Relaxed structures: Ti2Mo3

Films of Ti2Mo3 with (11-20) faces were cut to different thicknesses. Each has the bulk's composition, and bare surfaces. Indices refer to the conventional cell of the ordered crystal (R-3m). On the cubic axes of the simpler crystal in which Ti and Mo aren't told apart, (11-20) is of the type {110}. The in-plane lattice was held at the bulk's, and all atoms relaxed.

Ti2Mo3 (R-3m), relaxed in r2SCAN+SOC:
{"group": "R-3m", "cell": {"a": 4.43, "c": 13.879}, "sites": [["Mo", "3a", 0, 0, 0], ["Mo", "6c", 0, 0, 0.1926], ["Ti", "6c", 0, 0, 0.3948]]}

The (11-20) surface of Ti2Mo3 (R-3m), 6.6 Å film, relaxed in r2SCAN:
15
Lattice="6.8968 -0.008 0 -1.2024 5.1482 0 0 0 17.3956" pbc="T T F"
Ti 0.407 1.456 6.538
Mo 2.847 2.57 6.525
Ti 5.287 3.684 6.538
Mo 4.562 0.637 6.558
Mo 1.133 4.503 6.558
Mo 0 0 8.698
Ti 2.481 1.044 8.698
Mo 5.049 2.014 8.698
Mo 0.646 3.126 8.698
Ti 3.213 4.097 8.698
Mo 4.562 0.637 10.837
Mo 1.133 4.503 10.837
Ti 0.407 1.456 10.857
Mo 2.847 2.57 10.871
Ti 5.287 3.684 10.857

The (11-20) surface of Ti2Mo3 (R-3m), 6.6 Å film, relaxed in PBEsol:
15
Lattice="6.8374 0.0005 0 -1.1858 5.1011 0 0 0 17.3956" pbc="T T F"
Ti 0.4 1.444 6.545
Mo 2.826 2.551 6.545
Ti 5.252 3.658 6.545
Mo 4.537 0.627 6.571
Mo 1.114 4.474 6.571
Mo 0 0 8.698
Ti 2.465 1.037 8.698
Mo 5.008 2.01 8.698
Mo 0.644 3.091 8.698
Ti 3.186 4.064 8.698
Mo 4.537 0.627 10.825
Mo 1.114 4.474 10.825
Ti 0.4 1.444 10.851
Mo 2.826 2.551 10.85
Ti 5.252 3.658 10.851

The (11-20) surface of Ti2Mo3 (R-3m), 6.6 Å film, relaxed in r2SCAN+SOC:
15
Lattice="6.8975 -0.0068 0 -1.2016 5.1483 0 0 0 17.3956" pbc="T T F"
Ti 0.407 1.456 6.538
Mo 2.848 2.571 6.525
Ti 5.289 3.685 6.538
Mo 4.563 0.637 6.558
Mo 1.133 4.505 6.558
Mo 0 0 8.698
Ti 2.482 1.045 8.698
Mo 5.05 2.015 8.698
Mo 0.646 3.126 8.698
Ti 3.214 4.097 8.698
Mo 4.563 0.637 10.838
Mo 1.133 4.505 10.838
Ti 0.407 1.456 10.858
Mo 2.848 2.571 10.87
Ti 5.289 3.685 10.858

The (11-20) surface of Ti2Mo3 (R-3m), 8.8 Å film, relaxed in r2SCAN:
20
Lattice="6.8968 -0.008 0 -1.2024 5.1482 0 0 0 19.5934" pbc="T T F"
Ti 0.422 1.46 6.547
Ti 5.272 3.68 6.547
Mo 4.561 0.628 6.582
Mo 2.847 2.57 6.556
Mo 1.133 4.512 6.582
Mo 0 0 8.658
Ti 2.477 1.06 8.709
Mo 5.073 1.996 8.666
Mo 0.621 3.145 8.666
Ti 3.218 4.081 8.709
Mo 4.671 0.567 10.928
Ti 0.37 1.511 10.885
Mo 2.847 2.57 10.936
Ti 5.324 3.63 10.885
Mo 1.024 4.574 10.928
Mo 0 0 13.037
Ti 2.425 1.11 13.046
Mo 5.183 1.934 13.011
Mo 0.512 3.206 13.011
Ti 3.27 4.03 13.046

The (11-20) surface of Ti2Mo3 (R-3m), 8.8 Å film, relaxed in PBEsol:
20
Lattice="6.8374 0.0005 0 -1.1858 5.1011 0 0 0 19.5934" pbc="T T F"
Mo 4.536 0.615 6.601
Ti 0.415 1.452 6.559
Mo 2.826 2.551 6.576
Ti 5.237 3.65 6.559
Mo 1.116 4.486 6.601
Mo 0 0 8.666
Ti 2.46 1.051 8.714
Mo 5.029 1.991 8.674
Mo 0.622 3.11 8.674
Ti 3.191 4.05 8.714
Mo 4.634 0.56 10.92
Ti 0.365 1.499 10.879
Mo 2.826 2.551 10.928
Ti 5.286 3.602 10.879
Mo 1.018 4.542 10.92
Mo 0 0 13.018
Ti 2.411 1.099 13.034
Mo 5.128 1.936 12.992
Mo 0.524 3.165 12.992
Ti 3.241 4.002 13.034

The (11-20) surface of Ti2Mo3 (R-3m), 8.8 Å film, relaxed in r2SCAN+SOC:
20
Lattice="6.8975 -0.0068 0 -1.2016 5.1483 0 0 0 19.5934" pbc="T T F"
Ti 0.422 1.461 6.545
Ti 5.274 3.681 6.545
Mo 4.563 0.628 6.582
Mo 2.848 2.571 6.554
Mo 1.133 4.513 6.582
Mo 0 0 8.658
Ti 2.478 1.06 8.708
Mo 5.074 1.997 8.666
Mo 0.622 3.145 8.666
Ti 3.218 4.081 8.708
Mo 4.671 0.567 10.928
Ti 0.37 1.511 10.885
Mo 2.848 2.571 10.936
Ti 5.326 3.631 10.885
Mo 1.025 4.575 10.928
Mo 0 0 13.039
Ti 2.426 1.11 13.048
Mo 5.182 1.936 13.012
Mo 0.514 3.206 13.012
Ti 3.269 4.031 13.048

The (11-20) surface of Ti2Mo3 (R-3m), 11.0 Å film, relaxed in r2SCAN:
25
Lattice="6.8968 -0.008 0 -1.2024 5.1482 0 0 0 21.7913" pbc="T T F"
Ti 0.419 1.458 6.529
Mo 2.847 2.57 6.531
Ti 5.276 3.682 6.529
Mo 4.56 0.631 6.561
Mo 1.134 4.51 6.561
Mo 0 0 8.655
Ti 2.476 1.056 8.693
Mo 5.071 2.002 8.665
Mo 0.623 3.139 8.665
Ti 3.218 4.084 8.693
Mo 4.635 0.596 10.896
Ti 0.376 1.477 10.896
Mo 2.847 2.57 10.896
Ti 5.319 3.664 10.896
Mo 1.06 4.545 10.896
Mo 0 0 13.136
Ti 2.476 1.056 13.098
Mo 5.071 2.002 13.126
Mo 0.623 3.139 13.126
Ti 3.218 4.084 13.098
Mo 4.56 0.631 15.23
Mo 1.134 4.51 15.23
Ti 0.419 1.458 15.262
Mo 2.847 2.57 15.26
Ti 5.276 3.682 15.262

The (11-20) surface of Ti2Mo3 (R-3m), 11.0 Å film, relaxed in PBEsol:
25
Lattice="6.8374 0.0005 0 -1.1858 5.1011 0 0 0 21.7913" pbc="T T F"
Ti 0.409 1.449 6.55
Ti 5.242 3.653 6.55
Mo 4.534 0.618 6.588
Mo 2.826 2.551 6.56
Mo 1.118 4.483 6.588
Mo 0 0 8.67
Ti 2.459 1.048 8.706
Mo 5.027 1.998 8.681
Mo 0.624 3.104 8.681
Ti 3.193 4.053 8.706
Mo 4.605 0.585 10.896
Ti 0.369 1.471 10.896
Mo 2.826 2.551 10.896
Ti 5.282 3.63 10.896
Mo 1.047 4.516 10.896
Mo 0 0 13.121
Ti 2.459 1.048 13.086
Mo 5.027 1.998 13.11
Mo 0.624 3.104 13.11
Ti 3.193 4.053 13.086
Mo 4.534 0.618 15.203
Ti 0.409 1.449 15.242
Mo 2.826 2.551 15.232
Ti 5.242 3.653 15.242
Mo 1.118 4.483 15.203

The (11-20) surface of Ti2Mo3 (R-3m), 11.0 Å film, relaxed in r2SCAN+SOC:
25
Lattice="6.8975 -0.0068 0 -1.2016 5.1483 0 0 0 21.7913" pbc="T T F"
Ti 0.418 1.458 6.527
Mo 2.848 2.571 6.53
Ti 5.278 3.684 6.527
Mo 4.562 0.631 6.56
Mo 1.134 4.511 6.56
Mo 0 0 8.655
Ti 2.477 1.057 8.692
Mo 5.072 2.003 8.665
Mo 0.623 3.139 8.665
Ti 3.219 4.085 8.692
Mo 4.636 0.595 10.896
Ti 0.375 1.478 10.896
Mo 2.848 2.571 10.896
Ti 5.32 3.664 10.896
Mo 1.06 4.546 10.896
Mo 0 0 13.136
Ti 2.477 1.057 13.099
Mo 5.072 2.003 13.126
Mo 0.623 3.139 13.126
Ti 3.219 4.085 13.099
Mo 4.562 0.631 15.231
Mo 1.134 4.511 15.231
Ti 0.418 1.458 15.264
Mo 2.848 2.571 15.261
Ti 5.278 3.684 15.264

The (11-20) surface of Ti2Mo3 (R-3m), 13.2 Å film, relaxed in r2SCAN:
30
Lattice="6.8968 -0.008 0 -1.2024 5.1482 0 0 0 23.9891" pbc="T T F"
Ti 0.418 1.458 6.52
Mo 2.847 2.57 6.527
Ti 5.276 3.682 6.52
Mo 4.562 0.636 6.56
Mo 1.132 4.504 6.56
Mo 0 0 8.645
Ti 2.477 1.057 8.683
Mo 5.072 1.999 8.656
Mo 0.623 3.141 8.656
Ti 3.217 4.084 8.683
Mo 4.637 0.59 10.901
Ti 0.378 1.484 10.88
Mo 2.847 2.57 10.9
Ti 5.316 3.656 10.88
Mo 1.057 4.55 10.901
Mo 0 0 13.089
Ti 2.469 1.086 13.109
Mo 5.107 1.972 13.088
Mo 0.588 3.168 13.088
Ti 3.226 4.054 13.109
Mo 4.672 0.563 15.333
Ti 0.37 1.514 15.306
Mo 2.847 2.57 15.345
Ti 5.324 3.627 15.306
Mo 1.022 4.577 15.333
Mo 5.181 1.926 17.429
Mo 0.513 3.214 17.429
Mo 0 0 17.462
Ti 2.429 1.112 17.469
Ti 3.265 4.029 17.469

The (11-20) surface of Ti2Mo3 (R-3m), 13.2 Å film, relaxed in PBEsol:
30
Lattice="6.8374 0.0005 0 -1.1858 5.1011 0 0 0 23.9891" pbc="T T F"
Mo 4.534 0.624 6.595
Ti 0.409 1.449 6.551
Mo 2.826 2.551 6.563
Ti 5.242 3.653 6.551
Mo 1.117 4.477 6.595
Mo 0 0 8.668
Ti 2.461 1.05 8.705
Mo 5.028 1.996 8.681
Mo 0.624 3.106 8.681
Ti 3.191 4.052 8.705
Mo 4.606 0.581 10.908
Ti 0.372 1.478 10.888
Mo 2.826 2.551 10.906
Ti 5.28 3.624 10.888
Mo 1.045 4.521 10.908
Mo 0 0 13.083
Ti 2.454 1.073 13.101
Mo 5.057 1.97 13.081
Mo 0.595 3.131 13.081
Ti 3.198 4.028 13.101
Mo 4.636 0.555 15.308
Ti 0.365 1.501 15.284
Mo 2.826 2.551 15.321
Ti 5.287 3.6 15.284
Mo 1.016 4.546 15.308
Mo 0 0 17.426
Ti 2.417 1.102 17.438
Mo 5.129 1.927 17.394
Mo 0.523 3.175 17.394
Ti 3.235 4 17.438

The (11-20) surface of Ti2Mo3 (R-3m), 13.2 Å film, relaxed in r2SCAN+SOC:
30
Lattice="6.8975 -0.0068 0 -1.2016 5.1483 0 0 0 23.9891" pbc="T T F"
Ti 0.418 1.458 6.519
Mo 2.848 2.571 6.526
Ti 5.278 3.683 6.519
Mo 4.564 0.635 6.559
Mo 1.132 4.506 6.559
Mo 0 0 8.644
Ti 2.478 1.057 8.682
Mo 5.073 2.001 8.656
Mo 0.623 3.141 8.656
Ti 3.218 4.084 8.682
Mo 4.638 0.59 10.901
Ti 0.378 1.485 10.879
Mo 2.848 2.571 10.9
Ti 5.318 3.657 10.879
Mo 1.058 4.551 10.901
Mo 0 0 13.089
Ti 2.47 1.086 13.11
Mo 5.107 1.974 13.088
Mo 0.589 3.168 13.088
Ti 3.226 4.056 13.11
Mo 4.673 0.564 15.333
Ti 0.37 1.514 15.307
Mo 2.848 2.571 15.345
Ti 5.326 3.628 15.307
Mo 1.023 4.578 15.333
Mo 5.182 1.929 17.43
Mo 0.514 3.213 17.43
Mo 0 0 17.463
Ti 2.43 1.113 17.47
Ti 3.266 4.029 17.47
